Relaxed structures: BiVO4

Films of BiVO4 with (101) faces were cut to different thicknesses. Each has the bulk's composition, and bare surfaces. The in-plane lattice was held at the bulk's, and all atoms relaxed.

BiVO4 (I41/a), relaxed in r2SCAN+D3(BJ)-ATM:
{"group": "I4_1/a", "origin": 2, "cell": {"a": 5.111, "c": 11.582}, "sites": [["Bi", "4b", 0, 0.25, 0.625], ["O", "16f", 0.1396, 0.001, 0.204], ["V", "4a", 0, 0.25, 0.125]]}

The (101) surface of BiVO4 (I41/a), 4.7 Å film, relaxed in r2SCAN:
12
Lattice="5.1214 0 0 -2.5607 6.35 0 0 0 16.5046" pbc="T T F"
O 3.276 2.778 6.352
O -0.81 5.351 6.603
Bi 1.195 1.098 6.749
V -1.12 3.846 7.364
O 4.574 0.28 7.694
O 0.461 3.109 7.834
O 2.099 1.172 8.671
O 3.108 4.001 8.811
V 3.68 0.435 9.14
Bi 1.366 3.183 9.755
O 0.81 5.28 9.902
O 4.406 1.503 10.152

The (101) surface of BiVO4 (I41/a), 4.7 Å film, relaxed in PBEsol:
12
Lattice="5.1074 0 0 -2.5537 6.3263 0 0 0 16.5046" pbc="T T F"
O 3.226 2.716 6.347
O -0.842 5.307 6.551
Bi 1.221 1.102 6.756
V -1.14 3.812 7.337
O 4.568 0.278 7.721
O 0.455 3.103 7.804
O 2.099 1.161 8.7
O 3.093 3.987 8.783
V 3.693 0.452 9.167
Bi 1.332 3.163 9.748
O 0.842 5.284 9.953
O 4.435 1.549 10.157

The (101) surface of BiVO4 (I41/a), 4.7 Å film, relaxed in r2SCAN+D3(BJ)-ATM:
12
Lattice="5.1112 0 0 -2.5556 6.3297 0 0 0 16.5046" pbc="T T F"
O 3.273 2.767 6.356
O -0.8 5.338 6.601
Bi 1.187 1.1 6.745
V -1.114 3.838 7.367
O 4.564 0.271 7.692
O 0.465 3.101 7.837
O 2.091 1.166 8.667
O 3.103 3.996 8.813
V 3.67 0.429 9.137
Bi 1.369 3.167 9.76
O 0.8 5.259 9.904
O 4.394 1.5 10.148

The (101) surface of BiVO4 (I41/a), 4.7 Å film, relaxed in HSE06:
12
Lattice="5.1095 0 0 -2.5548 6.3533 0 0 0 16.5046" pbc="T T F"
O 3.307 2.788 6.322
O -0.819 5.346 6.586
Bi 1.176 1.071 6.773
V -1.109 3.843 7.337
O 4.569 0.29 7.736
O 0.458 3.117 7.832
O 2.097 1.166 8.673
O 3.096 3.993 8.768
V 3.664 0.44 9.168
Bi 1.379 3.212 9.732
O 0.819 5.29 9.919
O 4.357 1.495 10.182

The (101) surface of BiVO4 (I41/a), 9.3 Å film, relaxed in r2SCAN:
24
Lattice="5.1214 0 0 -2.5607 6.35 0 0 0 21.1774" pbc="T T F"
O 3.192 2.915 6.33
Bi 1.335 1.117 6.634
O -0.65 5.341 6.722
O 4.611 0.132 7.357
V -1.086 3.836 7.403
O 0.421 2.907 7.776
O 2.348 1.236 8.514
V 3.839 0.279 8.86
O 3.175 3.986 8.89
O 0.743 5.179 9.571
Bi 1.375 2.983 9.771
O -0.146 0.983 9.875
O 2.707 1.228 11.303
Bi -1.375 5.579 11.407
O -0.743 3.382 11.606
V 3.843 1.932 12.317
O 1.947 4.575 12.287
O 0.213 0.976 12.664
O -0.421 5.655 13.401
O 3.071 2.08 13.82
V 1.086 4.725 13.775
Bi 1.226 1.095 14.544
O 0.65 3.22 14.455
O 1.93 5.646 14.847

The (101) surface of BiVO4 (I41/a), 9.3 Å film, relaxed in PBEsol:
24
Lattice="5.1074 0 0 -2.5537 6.3263 0 0 0 21.1774" pbc="T T F"
O 3.061 2.991 6.444
Bi 1.308 1.214 6.712
O -0.697 5.375 6.818
O 4.539 0.158 7.388
V -1.149 3.888 7.512
O 0.334 2.922 7.858
O 2.341 1.299 8.58
V 3.8 0.305 8.899
O 3.126 4.078 9.022
O 0.656 5.189 9.614
O -0.117 0.948 9.912
Bi 1.32 2.993 9.908
O 2.671 1.255 11.266
Bi -1.32 5.536 11.269
O -0.656 3.34 11.563
O 1.981 4.451 12.155
V 3.861 1.898 12.279
O 0.212 0.904 12.598
O -0.334 5.607 13.319
V 1.149 4.641 13.665
O 3.122 2.045 13.789
O 0.697 3.155 14.359
Bi 1.246 0.989 14.465
O 2.046 5.538 14.733

The (101) surface of BiVO4 (I41/a), 9.3 Å film, relaxed in r2SCAN+D3(BJ)-ATM:
24
Lattice="5.1112 0 0 -2.5556 6.3297 0 0 0 21.1774" pbc="T T F"
O 3.145 2.965 6.386
Bi 1.315 1.161 6.67
O -0.653 5.365 6.783
O 4.58 0.147 7.374
V -1.106 3.868 7.463
O 0.387 2.917 7.825
O 2.342 1.271 8.541
V 3.816 0.294 8.878
O 3.151 4.029 8.957
O 0.699 5.18 9.592
Bi 1.351 2.989 9.835
O -0.139 0.973 9.89
O 2.694 1.232 11.287
Bi -1.351 5.545 11.342
O -0.699 3.355 11.585
O 1.961 4.505 12.221
V 3.851 1.91 12.299
O 0.213 0.933 12.637
O -0.387 5.617 13.352
V 1.106 4.666 13.715
O 3.087 2.057 13.803
O 0.653 3.169 14.394
Bi 1.241 1.043 14.507
O 1.966 5.569 14.791

The (101) surface of BiVO4 (I41/a), 14.0 Å film, relaxed in r2SCAN:
36
Lattice="5.1214 0 0 -2.5607 6.35 0 0 0 25.8501" pbc="T T F"
O 3.118 2.998 6.377
Bi 1.332 1.169 6.649
O -0.65 5.371 6.78
O 4.597 0.127 7.328
V -1.111 3.875 7.451
O 0.366 2.898 7.786
O 2.381 1.272 8.511
V 3.836 0.269 8.832
O 3.163 4.051 8.962
O 0.662 5.19 9.562
Bi 1.374 3.002 9.833
O -0.121 0.907 9.858
O 2.661 1.288 11.272
Bi -1.26 5.599 11.262
O -0.636 3.312 11.584
O 1.99 4.356 12.027
V 3.876 1.896 12.301
O 0.131 0.81 12.624
O -0.131 5.682 13.226
V 1.246 4.596 13.549
O 3.132 2.136 13.823
O 0.636 3.18 14.266
Bi 1.26 0.893 14.588
O 2.46 5.204 14.578
Bi -1.374 3.49 16.017
O 0.121 5.585 15.992
O 4.459 1.302 16.288
O 1.959 2.441 16.888
V 1.286 6.223 17.019
O 2.74 5.22 17.34
O -0.367 3.594 18.064
V 1.111 2.617 18.399
O 3.085 0.015 18.522
O 0.65 1.121 19.07
Bi -1.332 5.323 19.201
O 2.004 3.494 19.473

The (101) surface of BiVO4 (I41/a), 14.0 Å film, relaxed in PBEsol:
36
Lattice="5.1074 0 0 -2.5537 6.3263 0 0 0 25.8501" pbc="T T F"
O 3.014 3.032 6.463
Bi 1.317 1.237 6.718
O -0.688 5.38 6.845
O 4.543 0.14 7.372
V -1.162 3.9 7.53
O 0.3 2.907 7.847
O 2.372 1.311 8.579
V 3.808 0.291 8.88
O 3.125 4.109 9.056
O 0.611 5.199 9.624
O -0.104 0.902 9.907
Bi 1.33 3.001 9.94
Bi -1.26 5.588 11.223
O 2.616 1.314 11.291
O -0.61 3.297 11.583
O 1.988 4.299 12.006
V 3.857 1.895 12.32
O 0.088 0.796 12.639
O -0.088 5.672 13.211
V 1.25 4.573 13.53
O 3.119 2.169 13.845
O 0.61 3.171 14.267
Bi 1.26 0.88 14.628
O 2.491 5.153 14.559
Bi -1.33 3.467 15.91
O 0.104 5.566 15.943
O 4.496 1.269 16.226
O 1.982 2.359 16.794
V 1.299 6.177 16.97
O 2.735 5.157 17.272
O -0.3 3.561 18.003
V 1.162 2.567 18.32
O 3.118 0.002 18.478
O 0.688 1.088 19.005
Bi -1.317 5.231 19.132
O 2.094 3.435 19.387

The (101) surface of BiVO4 (I41/a), 14.0 Å film, relaxed in r2SCAN+D3(BJ)-ATM:
36
Lattice="5.1112 0 0 -2.5556 6.3297 0 0 0 25.8501" pbc="T T F"
O 3.094 3.019 6.41
Bi 1.324 1.192 6.675
O -0.643 5.376 6.819
O 4.583 0.132 7.351
V -1.118 3.885 7.489
O 0.351 2.899 7.817
O 2.377 1.288 8.533
V 3.823 0.279 8.852
O 3.149 4.065 9.003
O 0.646 5.185 9.589
O -0.119 0.912 9.88
Bi 1.362 2.998 9.874
O 2.648 1.292 11.278
Bi -1.257 5.585 11.252
O -0.625 3.304 11.588
O 1.989 4.33 12.022
V 3.867 1.893 12.308
O 0.121 0.803 12.63
O -0.121 5.668 13.22
V 1.244 4.578 13.542
O 3.122 2.141 13.828
O 0.625 3.167 14.262
Bi 1.257 0.887 14.598
O 2.463 5.18 14.572
Bi -1.362 3.473 15.976
O 0.119 5.56 15.97
O 4.465 1.286 16.261
O 1.962 2.406 16.848
V 1.288 6.193 16.998
O 2.734 5.183 17.317
O -0.351 3.572 18.033
V 1.118 2.586 18.362
O 3.084 0.009 18.499
O 0.643 1.096 19.031
Bi -1.324 5.279 19.175
O 2.017 3.452 19.44
